CoMoN2 (P63mc)

CoMoN2 was derived from ZnMoN2 (P63mc) by replacing Zn by Co.

How was it computed?
Structure relaxed by PBEsol in our DFT code. Relaxed separately: the hybrid HSE06 (our DFT code), the machine-learned potential PET-OMat-S and r2SCAN (our DFT code).

Computing times, on virtual CPUs of a shared AMD EPYC server
Method | k-points | One run
PBEsol (our DFT code) | 14×14×3 | 66 s on 1 CPU
r2SCAN (our DFT code) | 14×14×3 | 55 s on 1 CPU
MS1 (VASP) | 14×14×3 | not given
HSE06 (our DFT code) | 13×13×3 | 1.8 min on 8 CPUs
PET-OMat-S | n/a | under 1 s on 1 CPU
One run is the wall time to compute the 8-atom cell from scratch, at fixed geometry with those k-points, plus any analysis of its bands, orbitals and charges, which differs between methods.

HSE06 tends to make a metal's bands too wide and its moments too large, so a GGA is often nearer to measurement. The density of states is a broadened average over interpolated bands, and can be 20% or more from the value at the Fermi level itself. Bulk CoMoN2 was computed with parallel spins. At its relaxed geometry under PBEsol, the lower of two antiparallel starts ends within 15 meV per magnetic atom, so the true order is left open.

Where are the atoms?
The crystal is hexagonal (P63mc). Its primitive cell in extended XYZ format, in Å:
8
Lattice="1.4122 0 2.4461 -2.8245 0 0 0 -11.1609 0" pbc="T T T"
N -1.412 -6.743 0.815
N 0 -1.162 1.631
N -1.412 -9.37 0.815
N 0 -3.79 1.631
Co -1.412 -0.059 0.815
Co 0 -5.64 1.631
Mo -1.412 -2.549 0.815
Mo 0 -8.129 1.631

What does the calculation predict?
Property | PBEsol | HSE06 | PET-OMat-S | r2SCAN
Formation energy (eV/atom) | −0.237 | n/a | −0.189 | n/a
Spin moment per atom (μB) | 0.21 | 0.72 | n/a | 0.68
Volume per atom (Å³) | 9.64 | n/a | 10.20 | n/a
Bulk modulus (GPa) | 301 | n/a | 204 | n/a
Density of states at E_F (states/eV per atom) | 0.62 | 0.10 | n/a | 0.28
Shear modulus (GPa) | 121 | n/a | 101 | n/a

It has no band gap in PBEsol, and the states at the Fermi level are mainly Co d. It has none in HSE06 either.

What is known of its stability?
At 0 K, PBEsol finds no imaginary vibration at the zone centre.